Relaxed structures from a DFT study of F on As's site in GaAs (F-43m); neutral, F relaxed off the site, like an interstitial beside a vacancy

They can include metastable forms, forms that only their symmetry keeps from distorting, and reference structures, such as a clean host or a free molecule. Many lattices were held, and may come from another functional.

A supercell with the defect (31 As, 1 F and 32 Ga atoms), relaxed in r2SCAN:
64
Lattice="0 11.3437 0 -11.3437 0 0 0 0 11.3437" pbc="T T T"
Ga -2.809 2.831 0.018
Ga -11.322 11.116 0.021
Ga -8.925 2.912 0.418
F -9.925 0.242 1.418
As -4.253 1.42 1.417
As -7.117 4.276 1.443
As -1.39 4.276 1.392
As -9.925 7.069 1.417
As -4.253 7.058 1.417
As -7.047 9.867 1.373
As -1.459 9.866 1.462
Ga -10.925 2.913 2.417
Ga -5.697 2.831 2.817
Ga -2.831 5.637 2.842
Ga -0.011 8.448 2.847
Ga -5.62 8.511 2.849
Ga -8.528 11.116 2.814
Ga -2.784 0.063 2.853
Ga -8.455 5.727 2.887
As -1.221 1.525 4.057
As -7.174 1.387 4.168
As -9.899 4.276 4.226
As -4.222 9.966 4.25
As -4.26 4.221 4.251
As -7.047 7.136 4.295
As -1.438 7.061 4.274
As -9.969 9.866 4.295
Ga -0.017 0.063 5.62
Ga -8.526 2.831 5.645
Ga -2.76 2.809 5.596
Ga -5.691 0.01 5.652
Ga -0.007 5.637 5.667
Ga -5.658 5.654 5.684
Ga -8.493 8.511 5.722
Ga -2.839 8.52 5.675
As -9.925 1.42 7.089
As -4.253 1.435 7.089
As -7.091 4.221 7.083
As -1.415 4.221 7.096
As -9.925 7.058 7.089
As -4.253 7.092 7.089
As -7.093 9.966 7.12
As -1.414 9.966 7.058
Ga -2.816 0.01 8.527
Ga -11.324 2.831 8.533
Ga -8.5 5.637 8.512
Ga -2.848 5.654 8.494
Ga -5.668 8.52 8.503
Ga -0.013 8.511 8.456
Ga -8.489 0.063 8.558
Ga -5.746 2.809 8.582
As -4.247 4.221 9.927
As -7.069 7.061 9.905
As -1.459 7.136 9.883
As -9.881 9.867 9.883
As -4.284 9.966 9.929
As -1.332 1.387 10.01
As -9.951 4.276 9.953
As -7.285 1.525 10.121
Ga -5.722 0.063 11.326
Ga -5.676 5.637 11.336
Ga -0.051 5.727 11.291
Ga -8.495 8.448 11.331
Ga -2.886 8.511 11.329

A supercell with the defect (107 As, 1 F and 108 Ga atoms), relaxed in r2SCAN:
216
Lattice="0 17.0155 0 -17.0155 0 0 0 0 17.0155" pbc="T T T"
Ga -5.666 0.011 0.005
Ga -8.518 2.834 0.006
Ga -2.801 2.844 0.021
Ga -11.364 5.671 0.002
Ga -5.663 5.657 0
Ga -14.184 8.512 0.005
Ga -8.506 8.49 0.001
Ga -8.523 14.205 0.001
Ga -16.988 16.785 0.027
Ga -14.61 2.92 0.43
F -15.598 0.246 1.418
As -9.946 1.42 1.418
As -4.234 1.42 1.418
As -7.09 4.247 1.418
As -12.795 4.287 1.44
As -1.384 4.287 1.396
As -15.598 7.096 1.418
As -9.932 7.082 1.423
As -4.248 7.082 1.413
As -12.753 9.924 1.419
As -7.09 9.914 1.418
As -1.427 9.924 1.418
As -15.598 12.731 1.418
As -9.911 12.75 1.413
As -4.269 12.75 1.423
As -12.727 15.528 1.377
As -7.09 15.61 1.418
As -1.453 15.528 1.459
Ga -16.585 2.92 2.405
Ga -8.513 0.011 2.831
Ga -11.379 2.844 2.815
Ga -5.662 2.834 2.83
Ga -8.516 5.657 2.836
Ga -2.815 5.671 2.834
Ga -17.01 8.512 2.831
Ga -11.321 8.527 2.841
Ga -5.673 8.49 2.834
Ga -14.172 11.329 2.843
Ga -8.486 11.349 2.84
Ga -2.85 11.328 2.839
Ga -11.321 14.149 2.847
Ga -0.014 14.113 2.85
Ga -5.657 14.205 2.835
Ga -14.206 16.785 2.809
Ga -2.777 0.051 2.851
Ga -14.136 5.738 2.879
As -1.197 1.514 4.033
As -12.865 1.396 4.151
As -7.087 1.42 4.25
As -4.231 4.245 4.239
As -15.575 4.287 4.22
As -9.93 15.601 4.248
As -4.223 15.627 4.244
As -9.946 4.24 4.251
As -12.731 7.142 4.285
As -7.089 7.07 4.254
As -1.416 7.101 4.252
As -15.597 9.924 4.263
As -9.903 9.936 4.262
As -4.266 9.915 4.258
As -12.754 12.746 4.262
As -1.438 12.73 4.274
As -7.077 12.783 4.254
As -15.639 15.528 4.289
Ga -11.398 0.002 5.617
Ga -0.015 0.051 5.613
Ga -14.2 2.844 5.636
Ga -2.716 2.818 5.552
Ga -5.653 0.012 5.666
Ga -8.516 2.831 5.664
Ga -17.014 5.671 5.651
Ga -11.34 5.674 5.676
Ga -5.66 5.652 5.668
Ga -14.174 8.527 5.694
Ga -8.497 8.499 5.675
Ga -2.839 8.504 5.675
Ga -11.33 11.34 5.685
Ga -0.003 11.328 5.686
Ga -5.672 11.35 5.672
Ga -14.168 14.149 5.695
Ga -8.504 14.193 5.676
Ga -2.835 14.191 5.671
As -4.193 1.439 7.029
As -15.598 1.42 7.07
As -9.958 1.409 7.058
As -12.765 4.24 7.07
As -7.09 4.242 7.085
As -1.404 4.245 7.067
As -15.592 7.082 7.084
As -9.919 7.084 7.097
As -4.254 7.079 7.09
As -12.754 9.936 7.113
As -7.086 9.927 7.091
As -1.422 9.915 7.102
As -15.603 12.75 7.104
As -9.919 12.772 7.097
As -4.253 12.77 7.089
As -12.768 15.601 7.086
As -7.081 15.613 7.087
As -1.408 15.627 7.059
Ga -14.184 0.011 8.502
Ga -8.517 0.008 8.498
Ga -2.83 0.012 8.489
Ga -17.009 2.834 8.498
Ga -11.351 2.831 8.499
Ga -5.646 2.827 8.482
Ga -14.179 5.657 8.499
Ga -8.503 5.661 8.512
Ga -2.832 5.652 8.496
Ga -11.34 8.499 8.518
Ga -5.67 8.504 8.506
Ga 0.002 8.49 8.509
Ga -14.176 11.349 8.53
Ga -8.505 11.344 8.51
Ga -2.836 11.35 8.508
Ga -11.339 14.193 8.511
Ga -5.672 14.188 8.508
Ga 0.001 14.205 8.493
As -12.766 1.42 9.929
As -7.09 1.425 9.926
As -1.414 1.42 9.923
As -15.598 4.247 9.926
As -9.931 4.242 9.926
As -4.249 4.242 9.925
As -12.761 7.07 9.926
As -7.09 7.086 9.926
As -1.418 7.07 9.925
As -15.598 9.914 9.926
As -9.925 9.927 9.929
As -4.255 9.927 9.922
As -12.762 12.783 9.939
As -7.09 12.767 9.926
As -1.418 12.783 9.913
As -15.598 15.61 9.926
As -9.929 15.613 9.934
As -4.251 15.613 9.917
Ga -17.011 0.011 11.349
Ga -5.676 5.661 11.339
Ga -14.181 8.49 11.342
Ga -8.509 8.504 11.345
Ga -2.84 8.499 11.333
Ga -5.674 11.344 11.341
Ga -0.004 11.349 11.322
Ga -11.343 11.35 11.344
Ga -8.507 14.188 11.343
Ga -2.84 14.193 11.34
Ga -11.349 0.012 11.362
Ga -5.662 0.008 11.353
Ga -14.186 2.834 11.354
Ga -8.534 2.827 11.37
Ga -2.828 2.831 11.352
Ga -11.347 5.652 11.355
Ga 0 5.657 11.352
Ga -14.18 14.205 11.359
As -12.758 9.915 12.75
As -1.426 9.936 12.738
As -15.593 12.75 12.747
As -15.598 1.42 12.782
As -9.987 1.439 12.823
As -4.222 1.409 12.793
As -12.776 4.245 12.785
As -7.09 4.242 12.766
As -1.415 4.24 12.782
As -15.603 7.082 12.768
As -9.926 7.079 12.762
As -4.261 7.084 12.754
As -7.094 9.927 12.761
As -9.927 12.77 12.763
As -4.261 12.772 12.755
As -12.772 15.627 12.793
As -7.098 15.613 12.765
As -1.412 15.601 12.766
Ga -8.526 0.012 14.185
Ga -2.781 0.002 14.234
Ga -14.164 0.051 14.238
Ga -16.994 2.844 14.215
Ga -5.664 2.831 14.187
Ga -14.181 5.671 14.2
Ga -8.519 5.652 14.183
Ga -2.84 5.674 14.176
Ga -11.34 8.504 14.176
Ga -5.682 8.499 14.176
Ga -0.005 8.527 14.157
Ga -14.176 11.328 14.165
Ga -2.849 11.34 14.166
Ga -8.508 11.35 14.179
Ga -0.011 14.149 14.156
Ga -11.344 14.191 14.18
Ga -5.676 14.193 14.175
Ga -11.464 2.818 14.299
As -7.093 1.42 15.602
As -9.949 4.245 15.612
As -4.234 4.24 15.601
As -15.62 4.287 15.631
As -12.764 7.101 15.6
As -7.09 7.07 15.597
As -1.449 7.142 15.567
As -15.598 9.924 15.589
As -9.914 9.915 15.594
As -4.277 9.936 15.59
As -12.742 12.73 15.578
As -1.426 12.746 15.589
As -7.103 12.783 15.598
As -15.557 15.528 15.563
As -9.957 15.627 15.608
As -4.25 15.601 15.604
As -1.315 1.396 15.701
As -12.983 1.514 15.819
Ga -11.402 0.051 17
Ga -0.043 5.738 16.972
Ga -2.859 8.527 17.01
Ga -11.329 11.328 17.012
Ga -5.694 11.349 17.012
Ga -0.008 11.329 17.008
Ga -14.165 14.113 17.001
Ga -2.859 14.149 17.004

A supercell with the defect (31 As, 1 F and 32 Ga atoms), relaxed in HSE06 with r2SCAN's correction to the forces for the k-mesh:
64
Lattice="0 11.3332 0 -11.3332 0 0 0 0 11.3332" pbc="T T T"
Ga -2.81 2.827 0.017
Ga -11.317 11.103 0.018
Ga -8.919 2.925 0.415
F -9.918 0.243 1.416
As -4.251 1.419 1.415
As -7.11 4.276 1.442
As -1.393 4.275 1.387
As -9.918 7.063 1.415
As -4.251 7.053 1.414
As -7.041 9.857 1.369
As -1.461 9.857 1.46
Ga -10.916 2.925 2.413
Ga -5.694 2.827 2.815
Ga -2.833 5.633 2.839
Ga -0.015 8.439 2.845
Ga -5.617 8.504 2.845
Ga -8.521 11.103 2.814
Ga -2.784 0.064 2.85
Ga -8.45 5.723 2.884
As -1.221 1.528 4.052
As -7.169 1.385 4.165
As -4.258 4.218 4.246
As -9.891 4.275 4.223
As -4.22 9.958 4.245
As -7.042 7.132 4.291
As -1.439 7.054 4.269
As -9.963 9.857 4.292
Ga -5.687 0.01 5.647
Ga -0.02 0.064 5.614
Ga -8.52 2.827 5.64
Ga -2.76 2.805 5.59
Ga -5.656 5.649 5.677
Ga -0.009 5.633 5.663
Ga -8.488 8.504 5.717
Ga -2.839 8.512 5.669
As -9.918 1.419 7.082
As -4.251 1.436 7.081
As -7.086 4.218 7.074
As -1.417 4.218 7.088
As -9.918 7.053 7.081
As -4.251 7.087 7.082
As -7.089 9.958 7.113
As -1.415 9.958 7.05
Ga -0.016 8.504 8.447
Ga -2.817 0.01 8.517
Ga -11.318 2.827 8.524
Ga -8.494 5.633 8.501
Ga -2.847 5.649 8.486
Ga -5.665 8.513 8.495
Ga -8.483 0.065 8.551
Ga -5.744 2.806 8.573
As -4.244 4.218 9.916
As -9.945 4.276 9.94
As -7.064 7.055 9.894
As -1.46 7.132 9.872
As -9.872 9.857 9.872
As -4.283 9.958 9.919
As -1.334 1.385 9.999
As -7.28 1.53 10.111
Ga -5.721 0.065 11.313
Ga -5.671 5.633 11.324
Ga -0.054 5.723 11.28
Ga -8.489 8.44 11.319
Ga -2.887 8.504 11.318

A supercell with the defect (31 As, 1 F and 32 Ga atoms), relaxed in PBEsol with r2SCAN's correction to the forces for the k-mesh:
64
Lattice="0 11.3667 0 -11.3667 0 0 0 0 11.3667" pbc="T T T"
Ga -2.816 2.836 0.02
Ga -11.346 11.142 0.021
Ga -8.955 2.9 0.43
F -9.945 0.284 1.42
As -4.262 1.422 1.42
As -7.137 4.278 1.442
As -1.388 4.278 1.399
As -9.945 7.077 1.42
As -4.262 7.069 1.42
As -7.058 9.888 1.37
As -1.466 9.888 1.471
Ga -10.938 2.9 2.413
Ga -5.71 2.836 2.823
Ga -8.546 11.142 2.821
Ga -2.787 0.071 2.865
Ga -2.836 5.645 2.851
Ga -8.472 5.736 2.895
Ga -5.629 8.532 2.856
Ga -0.012 8.462 2.853
As -1.215 1.547 4.057
As -7.188 1.391 4.178
As -9.924 4.278 4.229
As -4.271 4.229 4.26
As -1.443 7.076 4.284
As -7.061 7.155 4.305
As -9.996 9.888 4.308
As -4.229 9.992 4.259
Ga -0.023 0.071 5.629
Ga -2.765 2.813 5.606
Ga -5.704 0.014 5.663
Ga -8.545 2.836 5.657
Ga -0.009 5.645 5.678
Ga -5.672 5.666 5.696
Ga -8.512 8.532 5.738
Ga -2.846 8.539 5.688
As -9.945 1.422 7.104
As -4.262 1.443 7.104
As -7.105 4.229 7.095
As -1.419 4.229 7.112
As -9.945 7.069 7.104
As -4.262 7.108 7.104
As -7.107 9.992 7.137
As -1.417 9.992 7.071
Ga -2.822 0.014 8.546
Ga -8.517 5.645 8.531
Ga -2.854 5.666 8.513
Ga -5.679 8.539 8.521
Ga -0.014 8.532 8.471
Ga -8.503 0.071 8.58
Ga -11.348 2.836 8.552
Ga -5.761 2.813 8.603
As -4.254 4.229 9.947
As -7.082 7.076 9.923
As -1.463 7.155 9.903
As -9.895 9.888 9.9
As -4.295 9.992 9.949
As -1.336 1.391 10.03
As -9.967 4.278 9.978
As -7.309 1.547 10.151
Ga -5.739 0.071 11.344
Ga -0.053 5.736 11.314
Ga -5.69 5.645 11.358
Ga -8.514 8.462 11.356
Ga -2.897 8.532 11.353
